Tetragonal Pb2Sc2O5 from first principles

This crystal was derived from Ba2Sc2O5 (P4/mmm) by replacing Ba by Pb.

Method
VASP relaxed the cell in HSE06, with PBE PAW potentials (O, Sc_sv, Pb_d), a 520 eV cutoff, Gaussian smearing of 0.02 eV, 25% exact exchange screened at 0.2 1/Å, and energies, forces and stresses corrected to twice the k-points along each axis by r2SCAN's change. A copy was also relaxed with r2SCAN (VASP), the machine-learned potential SevenNet-0 and r2SCAN+rVV10 (VASP).

Computing times, on virtual CPUs of a shared Intel Xeon server
Method | k-points | One run
HSE06 (VASP) | 4×4×2 | 7.7 min on 16 CPUs
r2SCAN (VASP) | 6×6×3 | 2.6 min on 1 CPU
r2SCAN+rVV10 (VASP) | 6×6×3 | 3.9 min on 1 CPU
mBEEF (VASP) | 6×6×3 | 3.3 min on 1 CPU
MN12-SX (VASP) | 4×4×2 | 8.4 min on 12 CPUs
SevenNet-0 | n/a | under 1 s on 1 CPU
One run is the wall time to compute the 9-atom cell from scratch, at fixed geometry with those k-points, plus any analysis of its bands, orbitals and charges, which differs between methods. Semilocal runs correct the energies, forces and stresses of HSE06 (VASP) for a coarse k-mesh, and a single run's time leaves them out.

A machine-learned potential finds that this structure, once disturbed, distorts and gains at least 65 meV per atom. Spin-orbit coupling is left out of the properties listed below, though the crystal holds Pb. The HSE06 k-mesh is coarse, which can put its gap about 0.05 eV off.

Structure
The crystal is tetragonal, P4/mmm (No. 123), with a = 4.083 Å, c = 7.984 Å. Its sites are O 1c (1/2, 1/2, 0), 4i (0, 1/2, 0.287); Sc 2h (1/2, 1/2, 0.246); Pb 1a (0, 0, 0), 1b (0, 0, 1/2).

Properties
Property | HSE06 | r2SCAN | SevenNet-0 | r2SCAN+rVV10
Band gap (eV) | 1.75 | 1.20 | n/a | 1.09
Formation energy (eV/atom) | −2.327 | −2.488 | −2.305 | n/a
Volume per atom (Å³) | 14.79 | 14.83 | 15.21 | 14.55
Harmonic-mean electron mass (m_e) | 0.278 | 0.279 | n/a | 0.269
Harmonic-mean hole mass (m_e) | 0.70 | 0.68 | n/a | 0.62

In HSE06 the gap is direct; the valence edge is mainly O p and Pb s; the conduction edge is mainly Pb p.

Stability
At 0 K, SevenNet-0 finds it unstable against strain.